Relaxed structures: Cu2ZnSiSe4

In Cu2ZnSiSe4, one Si atom in 4 was replaced by Cr, As or Nb. All runs used one cell of 32 atoms, in which the atoms and the lattice relaxed.

Cr substituting for Si in Cu2ZnSiSe4 (Pmn21), 1 in 4, spin-polarized, relaxed in r2SCAN:
32
Lattice="0 6.7667 6.4592 0 -6.762 6.4543 7.7744 0.0023 6.4567" pbc="T T T"
Zn 0 -2.394 3.246
Cu 1.984 1.159 3.224
Se 2.014 -1.122 4.057
Se 0 2.171 4.172
Cr 0 -4.575 6.541
Cu 1.899 -1.161 6.459
Cu 5.799 -1.158 6.466
Si 0 2.266 6.478
Zn 3.885 2.335 6.522
Se 0 4.435 7.231
Se 1.952 -5.69 7.311
Se 0 -2.329 7.277
Se 1.849 1.124 7.261
Se 5.822 1.075 7.314
Se 3.86 -2.167 7.434
Cu 1.942 1.201 9.646
Zn 0 -2.304 9.715
Si 3.885 -2.232 9.744
Cu 5.791 1.161 9.681
Si 3.889 4.532 9.746
Se 3.898 -4.399 10.5
Se 2.035 -1.084 10.52
Se 5.761 -1.119 10.514
Se 3.877 2.366 10.502
Se 5.739 5.68 10.523
Se 0 2.146 10.628
Cu 1.975 -1.156 12.923
Cu 5.875 -1.158 12.916
Zn 3.89 2.337 12.978
Se 5.926 1.126 13.718
Se 3.915 -2.164 13.89
Cu 5.833 1.203 16.103

Cr substituting for Si in Cu2ZnSiSe4 (Pmn21), 1 in 4, spin-polarized, relaxed in PBEsol:
32
Lattice="0 6.6998 6.4096 0 -6.6972 6.4068 7.7243 0.0013 6.4082" pbc="T T T"
Zn 0 -2.373 3.226
Cu 1.971 1.15 3.2
Se 1.988 -1.095 4.034
Se 0 2.138 4.117
Cu 1.886 -1.153 6.406
Cu 5.768 -1.154 6.414
Si 0 2.245 6.427
Cr 0 -4.535 6.5
Zn 3.859 2.31 6.472
Se 0 -2.322 7.207
Se 1.846 1.095 7.22
Se 0 4.417 7.182
Se 1.917 -5.633 7.254
Se 5.807 1.066 7.255
Se 3.833 -2.131 7.356
Zn 0 -2.281 9.64
Cu 1.925 1.192 9.578
Cu 5.754 1.151 9.608
Si 3.859 -2.211 9.672
Si 3.865 4.488 9.673
Se 3.874 -4.385 10.419
Se 2.006 -1.057 10.449
Se 5.737 -1.094 10.442
Se 3.85 2.313 10.42
Se 5.718 5.642 10.451
Se 0 2.113 10.578
Cu 1.957 -1.153 12.822
Cu 5.838 -1.151 12.814
Zn 3.865 2.311 12.88
Se 5.878 1.096 13.628
Se 3.891 -2.13 13.764
Cu 5.799 1.194 15.986

Cr substituting for Si in Cu2ZnSiSe4 (Pmn21), 1 in 4, spin-polarized, relaxed in HSE06:
32
Lattice="0 6.8278 6.491 0 -6.8227 6.4856 7.8123 0.0026 6.4883" pbc="T T T"
Cu 1.99 1.178 3.239
Zn 0 -2.418 3.271
Se 2.037 -1.141 4.058
Se 0 2.195 4.219
Cu 1.913 -1.173 6.486
Cu 5.834 -1.182 6.495
Si 0 2.281 6.516
Cr 0 -4.615 6.577
Zn 3.89 2.376 6.553
Se 1.956 -5.729 7.326
Se 0 -2.38 7.317
Se 1.845 1.145 7.286
Se 5.856 1.096 7.328
Se 0 4.438 7.273
Se 3.88 -2.188 7.491
Cu 1.96 1.211 9.7
Cu 5.823 1.181 9.728
Zn 0 -2.343 9.778
Si 3.905 -2.25 9.791
Si 3.908 4.575 9.794
Se 5.775 -1.139 10.547
Se 3.914 -4.405 10.55
Se 2.057 -1.11 10.555
Se 3.898 2.42 10.553
Se 5.756 5.715 10.558
Se 0 2.171 10.704
Cu 1.978 -1.179 12.984
Cu 5.9 -1.17 12.975
Zn 3.922 2.379 13.041
Se 5.967 1.147 13.774
Se 3.932 -2.185 13.98
Cu 5.852 1.214 16.188

As substituting for Si in Cu2ZnSiSe4 (Pmn21), 1 in 4, spin-polarized, relaxed in r2SCAN:
32
Lattice="0 6.8089 6.4884 0 -6.7996 6.4787 7.7913 0.0046 6.4836" pbc="T T T"
Zn 0 -2.378 3.232
Cu 1.982 1.161 3.267
Se 2.017 -1.137 4.075
Se 0 2.185 4.202
As 0 -4.516 6.53
Cu 1.935 -1.154 6.477
Cu 5.81 -1.188 6.486
Si 0 2.273 6.515
Zn 3.905 2.362 6.548
Se 0 4.454 7.244
Se 1.87 1.14 7.275
Se 2.001 -5.781 7.385
Se 0 -2.174 7.373
Se 5.79 1.023 7.39
Se 3.87 -2.188 7.475
Cu 1.986 1.184 9.666
Zn 0 -2.317 9.817
Si 3.897 -2.253 9.787
Cu 5.809 1.166 9.751
Si 3.894 4.551 9.792
Se 0 2.146 10.502
Se 3.905 -4.417 10.551
Se 2.057 -1.091 10.568
Se 5.774 -1.132 10.558
Se 3.886 2.387 10.556
Se 5.734 5.713 10.573
Cu 1.982 -1.183 12.97
Cu 5.857 -1.149 12.961
Zn 3.887 2.366 13.031
Se 5.921 1.145 13.759
Se 3.922 -2.184 13.959
Cu 5.806 1.189 16.15

As substituting for Si in Cu2ZnSiSe4 (Pmn21), 1 in 4, spin-polarized, relaxed in PBEsol (doubtful):
32
Lattice="0 6.7455 6.4403 0 -6.7419 6.4365 7.7554 0.0018 6.4384" pbc="T T T"
Zn 0 -2.352 3.214
Cu 1.971 1.156 3.248
Se 1.997 -1.11 4.055
Se 0 2.15 4.157
Cu 1.927 -1.161 6.43
Cu 5.792 -1.185 6.439
As 0 -4.477 6.483
Si 0 2.246 6.478
Zn 3.888 2.335 6.501
Se 1.876 1.106 7.234
Se 0 4.437 7.194
Se 1.991 -5.74 7.342
Se 0 -2.14 7.325
Se 5.764 1.004 7.344
Se 3.856 -2.157 7.401
Cu 1.982 1.173 9.601
Si 3.878 -2.236 9.72
Cu 5.784 1.157 9.686
Si 3.877 4.508 9.722
Zn 0 -2.299 9.756
Se 0 2.113 10.408
Se 3.887 -4.407 10.476
Se 2.036 -1.068 10.502
Se 5.758 -1.109 10.494
Se 3.869 2.336 10.478
Se 5.719 5.676 10.504
Cu 1.963 -1.183 12.877
Cu 5.828 -1.159 12.868
Zn 3.868 2.336 12.94
Se 5.88 1.108 13.673
Se 3.899 -2.155 13.84
Cu 5.774 1.175 16.039

Nb substituting for Si in Cu2ZnSiSe4 (Pmn21), 1 in 4, spin-polarized, relaxed in r2SCAN:
32
Lattice="0 6.7832 6.4809 0 -6.7833 6.481 7.8195 0 6.4809" pbc="T T T"
Zn 0 -2.388 3.231
Cu 1.988 1.157 3.272
Se 2.018 -1.139 4.069
Se 0 2.193 4.184
Cu 1.923 -1.159 6.469
Cu 5.824 -1.197 6.488
Si 0 2.27 6.497
Zn 3.851 2.365 6.527
Nb 0 -4.624 6.589
Se 0 4.45 7.237
Se 1.848 1.132 7.273
Se 2.074 -5.733 7.361
Se 0 -2.279 7.369
Se 5.746 1.051 7.361
Se 3.869 -2.172 7.47
Cu 1.986 1.177 9.662
Zn 0 -2.279 9.807
Si 3.913 -2.243 9.781
Cu 5.831 1.157 9.753
Si 3.907 4.54 9.781
Se 3.922 -4.411 10.535
Se 3.897 2.372 10.535
Se 2.071 -1.084 10.571
Se 5.801 -1.139 10.55
Se 0 2.137 10.592
Se 5.749 5.7 10.571
Cu 1.995 -1.197 12.969
Cu 5.897 -1.159 12.95
Zn 3.968 2.365 13.008
Se 5.971 1.132 13.754
Se 3.951 -2.172 13.951
Cu 5.833 1.177 16.143

Nb substituting for Si in Cu2ZnSiSe4 (Pmn21), 1 in 4, spin-polarized, relaxed in PBEsol:
32
Lattice="0 6.7188 6.4309 0 -6.723 6.4354 7.7798 -0.0021 6.4331" pbc="T T T"
Zn 0 -2.361 3.207
Cu 1.976 1.15 3.251
Se 1.996 -1.113 4.048
Se 0 2.164 4.128
Cu 1.91 -1.151 6.422
Cu 5.796 -1.198 6.436
Si 0 2.246 6.448
Zn 3.833 2.337 6.477
Nb 0 -4.604 6.558
Se 1.849 1.104 7.232
Se 0 4.433 7.181
Se 2.066 -5.698 7.318
Se 0 -2.263 7.297
Se 5.714 1.023 7.315
Se 3.846 -2.141 7.392
Cu 1.969 1.173 9.596
Zn 0 -2.253 9.728
Si 3.892 -2.222 9.71
Cu 5.804 1.148 9.684
Si 3.888 4.499 9.708
Se 3.903 -4.4 10.455
Se 2.047 -1.058 10.499
Se 5.784 -1.115 10.481
Se 0 2.112 10.527
Se 3.877 2.321 10.452
Se 5.733 5.663 10.497
Cu 1.983 -1.2 12.869
Cu 5.87 -1.153 12.855
Zn 3.947 2.335 12.91
Se 5.931 1.102 13.666
Se 3.934 -2.143 13.826
Cu 5.81 1.171 16.029

Nb substituting for Si in Cu2ZnSiSe4 (Pmn21), 1 in 4, spin-polarized, relaxed in HSE06:
32
Lattice="0 6.8458 6.5146 0 -6.8473 6.5163 7.8564 -0.0008 6.5155" pbc="T T T"
Zn 0 -2.418 3.255
Cu 2.001 1.172 3.297
Se 2.042 -1.162 4.073
Se 0 2.218 4.233
Cu 1.932 -1.175 6.501
Cu 5.856 -1.218 6.523
Si 0 2.287 6.535
Nb 0 -4.667 6.622
Zn 3.864 2.403 6.565
Se 1.846 1.154 7.295
Se 0 4.455 7.279
Se 2.07 -5.768 7.381
Se 0 -2.339 7.417
Se 5.787 1.078 7.381
Se 3.888 -2.196 7.533
Cu 2.001 1.185 9.712
Si 3.931 -2.263 9.834
Cu 5.855 1.171 9.812
Si 3.925 4.583 9.833
Zn 0 -2.32 9.871
Se 3.942 -4.419 10.593
Se 5.814 -1.163 10.588
Se 2.092 -1.111 10.612
Se 3.914 2.427 10.592
Se 5.764 5.736 10.611
Se 0 2.166 10.668
Cu 2 -1.219 13.038
Cu 5.924 -1.175 13.017
Zn 3.992 2.403 13.08
Se 6.01 1.153 13.81
Se 3.968 -2.197 14.048
Cu 5.856 1.184 16.228
